Relaxed structures: Ba2In2O5

In Ba2In2O5, one In atom in 8 was replaced by Cd or Hg. All runs used one cell of 36 atoms, in which the atoms and the lattice relaxed.

Cd substituting for In in Ba2In2O5 (P4/mmm), 1 in 8, spin-polarized, relaxed in r2SCAN:
{"group": "I4mm", "cell": {"a": 8.426, "c": 16.748}, "sites": [["Ba", "8c", 0.2456, 0.2456, 0.2536], ["Ba", "8c", 0.2489, 0.2489, 0.5004], ["Cd", "2a", 0, 0, 0.3785], ["In", "2a", 0, 0, 0.1265], ["In", "2a", 0, 0, 0.6278], ["In", "2a", 0, 0, 0.8723], ["In", "4b", 0, 0.5, 0.1268], ["In", "4b", 0, 0.5, 0.3733], ["O", "2a", 0, 0, 0.2483], ["O", "2a", 0, 0, 0.7499], ["O", "4b", 0, 0.5, 0.2497], ["O", "8d", 0, 0.2484, 0.8906], ["O", "8d", 0, 0.2499, 0.6069], ["O", "8d", 0, 0.2505, 0.1061], ["O", "8d", 0, 0.2571, 0.3917]]}

Cd substituting for In in Ba2In2O5 (P4/mmm), 1 in 8, spin-polarized, relaxed in PBEsol:
{"group": "I4mm", "cell": {"a": 8.392, "c": 16.621}, "sites": [["Ba", "8c", 0.2448, 0.2448, 0.2566], ["Ba", "8c", 0.2489, 0.2489, 0.5007], ["Cd", "2a", 0, 0, 0.3798], ["In", "2a", 0, 0, 0.1262], ["In", "2a", 0, 0, 0.6274], ["In", "2a", 0, 0, 0.8734], ["In", "4b", 0, 0.5, 0.1264], ["In", "4b", 0, 0.5, 0.3744], ["O", "2a", 0, 0, 0.2489], ["O", "2a", 0, 0, 0.7502], ["O", "4b", 0, 0.5, 0.25], ["O", "8d", 0, 0.2486, 0.8911], ["O", "8d", 0, 0.2499, 0.6047], ["O", "8d", 0, 0.2505, 0.1044], ["O", "8d", 0, 0.256, 0.3906]]}

Hg substituting for In in Ba2In2O5 (P4/mmm), 1 in 8, spin-polarized, relaxed in r2SCAN:
{"group": "I4mm", "cell": {"a": 8.428, "c": 16.765}, "sites": [["Ba", "8c", 0.2442, 0.2442, 0.2517], ["Ba", "8c", 0.2493, 0.2493, 0.5016], ["Hg", "2a", 0, 0, 0.3856], ["In", "2a", 0, 0, 0.1261], ["In", "2a", 0, 0, 0.6279], ["In", "2a", 0, 0, 0.8722], ["In", "4b", 0, 0.5, 0.1265], ["In", "4b", 0, 0.5, 0.3724], ["O", "2a", 0, 0, 0.2477], ["O", "2a", 0, 0, 0.7503], ["O", "4b", 0, 0.5, 0.2496], ["O", "8d", 0, 0.2501, 0.607], ["O", "8d", 0, 0.2506, 0.892], ["O", "8d", 0, 0.2507, 0.1059], ["O", "8d", 0, 0.2541, 0.3901]]}

Hg substituting for In in Ba2In2O5 (P4/mmm), 1 in 8, spin-polarized, relaxed in PBEsol:
{"group": "I4mm", "cell": {"a": 8.399, "c": 16.612}, "sites": [["Ba", "8c", 0.243, 0.243, 0.2541], ["Ba", "8c", 0.2493, 0.2493, 0.5023], ["Hg", "2a", 0, 0, 0.3868], ["In", "2a", 0, 0, 0.1256], ["In", "2a", 0, 0, 0.6273], ["In", "2a", 0, 0, 0.8733], ["In", "4b", 0, 0.5, 0.126], ["In", "4b", 0, 0.5, 0.3739], ["O", "2a", 0, 0, 0.2483], ["O", "2a", 0, 0, 0.7505], ["O", "4b", 0, 0.5, 0.25], ["O", "8d", 0, 0.2501, 0.6048], ["O", "8d", 0, 0.2505, 0.8928], ["O", "8d", 0, 0.2506, 0.1047], ["O", "8d", 0, 0.2531, 0.3884]]}
